Relaxed structures: Mg4Co

In Mg4Co, every Mg atom was replaced by Ag, Cd or In. Each began in the structure of Mg4Co, and the atoms and the lattice relaxed within its symmetry.

Mg4Co (Ibam), spin-polarized, relaxed in r2SCAN (VASP) (doubtful):
{"group": "Ibam", "cell": {"a": 5.913, "b": 12.851, "c": 5.094}, "sites": [["Co", "4a", 0, 0, 0.25], ["Mg", "8j", 0.1472, 0.1752, 0.5], ["Mg", "8j", 0.1601, 0.4142, 0.5]]}

Ag4Co (Ibam), spin-polarized, relaxed in r2SCAN (VASP):
{"group": "Ibam", "cell": {"a": 5.554, "b": 12.55, "c": 4.735}, "sites": [["Ag", "8j", 0.1343, 0.4067, 0.5], ["Ag", "8j", 0.1502, 0.1845, 0.5], ["Co", "4a", 0, 0, 0.25]]}

Cd4Co (Ibam), spin-polarized, unstable to distortion according to a learned potential, relaxed in r2SCAN (VASP) (doubtful):
{"group": "Ibam", "cell": {"a": 7.05, "b": 12.282, "c": 4.606}, "sites": [["Cd", "8j", 0.1438, 0.1871, 0.5], ["Cd", "8j", 0.1627, 0.4226, 0.5], ["Co", "4a", 0, 0, 0.25]]}

In4Co (Ibam), relaxed in r2SCAN (VASP):
{"group": "Ibam", "cell": {"a": 7.112, "b": 11.181, "c": 5.627}, "sites": [["Co", "4a", 0, 0, 0.25], ["In", "8j", 0.0883, 0.1897, 0.5], ["In", "8j", 0.1915, 0.4392, 0.5]]}

In4Co (Ibam), held on the lattice of Mg4Co, spin-polarized, relaxed in PBEsol (our DFT code):
{"group": "Ibam", "cell": {"a": 5.982, "b": 12.64, "c": 5.103}, "sites": [["Co", "4a", 0, 0, 0.25], ["In", "8j", 0.1556, 0.1719, 0], ["In", "8j", 0.1608, 0.4102, 0]]}

In4Co (Ibam), held on the lattice of Mg4Co, spin-polarized, relaxed in r2SCAN (VASP) (doubtful):
{"group": "Ibam", "cell": {"a": 5.912, "b": 12.85, "c": 5.095}, "sites": [["Co", "4a", 0, 0, 0.25], ["In", "8j", 0.1557, 0.4087, 0], ["In", "8j", 0.1595, 0.1746, 0]]}
